Ca6Zn5Ga (Cmmm)

The starting structure is a calculated one from the Alexandria database (agm006100060).

r2SCAN: meta-GGA DFT (our DFT code), gave the structure
HSE06: hybrid DFT (our DFT code), at the r2SCAN geometry
PBEsol: plane-wave DFT (our DFT code), relaxed for itself
PET-OMat-S: machine-learned potential, relaxed for itself

Computing times, on virtual CPUs of a shared AMD EPYC server
Method | k-points | One run
r2SCAN (our DFT code) | 6×6×4 | 86 s on 1 CPU
r2SCAN (VASP) | 6×6×4 | not given
PBEsol (our DFT code) | 6×6×4 | 53 s on 1 CPU
r2SCAN+SOC (our DFT code) | 6×6×4 | 70 s on 4 CPUs
HSE06 (our DFT code) | 6×6×4 | 91 s on 8 CPUs
HISS (our DFT code) | 6×6×4 | 64 s on 8 CPUs
PET-OMat-S | n/a | under 1 s on 1 CPU
One run is the wall time to compute the 12-atom cell from scratch, at fixed geometry with those k-points, plus any analysis of its bands, orbitals and charges, which differs between methods.

HSE06 tends to make a metal's bands too wide and its moments too large, so a GGA is often nearer to measurement. The density of states is a broadened average over interpolated bands, and can be 20% or more from the value at the Fermi level itself.

The crystal is orthorhombic (Cmmm). Its primitive cell in extended XYZ format, in Å:
12
Lattice="2.5738 -7.7366 0 2.5738 7.7366 0 0 0 7.3398" pbc="T T T"
Ca 0 0 1.839
Ca 0 0 5.501
Ca 2.574 -2.578 1.835
Ca 2.574 2.578 5.505
Ca 2.574 2.578 1.835
Ca 2.574 -2.578 5.505
Zn 2.574 0 0
Zn 2.574 -5.159 0
Zn 2.574 5.159 0
Zn 2.574 -5.178 3.67
Zn 2.574 5.178 3.67
Ga 2.574 0 3.67

At 0 K, PBEsol finds no imaginary vibration at the zone centre.

Property | r2SCAN | HSE06 | PBEsol | PET-OMat-S
Formation energy (eV/atom) | −0.274 | n/a | −0.252 | −0.287
Volume per atom (Å³) | 24.36 | n/a | 23.56 | 24.97
Bulk modulus (GPa) | n/a | n/a | 38 | 32
Density of states within 0.4 eV of E_F (states/eV per atom) | 0.57 | 0.50 | 0.61 | n/a
Highest phonon at Γ (cm⁻¹) | n/a | n/a | 192 | 185

It has no band gap in r2SCAN. It has none in HSE06 or HISS either.